Relaxed structures: Cs2SnI6

In Cs2SnI6, every Sn atom was replaced by Te, Hf or Pt. Each began in the structure of Cs2SnI6, and the atoms and the lattice relaxed within its symmetry.

Cs2TeI6 (Fm-3m), relaxed in PBE (GPAW):
{"group": "Fm-3m", "cell": {"a": 12.086}, "sites": [["Cs", "8c", 0.25, 0.25, 0.25], ["I", "24e", 0, 0, 0.246], ["Te", "4a", 0, 0, 0]]}

Cs2PtI6 (Fm-3m), relaxed in PBE (GPAW):
{"group": "Fm-3m", "cell": {"a": 11.777}, "sites": [["Cs", "8c", 0.25, 0.25, 0.25], ["I", "24e", 0, 0, 0.231], ["Pt", "4a", 0, 0, 0]]}
